Relaxed structures: InP

In InP, every In atom was replaced by B or Al. Each began in the structure of InP, and the atoms and the lattice relaxed within its symmetry.

InP (F-43m), relaxed in PBE+D4 (VASP):
{"group": "F-43m", "cell": {"a": 5.89}, "sites": [["In", "4a", 0, 0, 0], ["P", "4d", 0.25, 0.25, 0.75]]}

BP (F-43m), relaxed in PBE+D4 (VASP):
{"group": "F-43m", "cell": {"a": 4.502}, "sites": [["B", "4a", 0, 0, 0], ["P", "4d", 0.25, 0.25, 0.75]]}

BP (F-43m), relaxed in revPBE (SIESTA):
{"group": "F-43m", "cell": {"a": 4.573}, "sites": [["B", "4a", 0, 0, 0], ["P", "4d", 0.25, 0.25, 0.75]]}

AlP (F-43m), relaxed in PBE (GPAW):
{"group": "F-43m", "cell": {"a": 5.512}, "sites": [["Al", "4a", 0, 0, 0], ["P", "4d", 0.25, 0.25, 0.75]]}

AlP (F-43m), relaxed in revPBE (SIESTA):
{"group": "F-43m", "cell": {"a": 5.535}, "sites": [["Al", "4a", 0, 0, 0], ["P", "4d", 0.25, 0.25, 0.75]]}
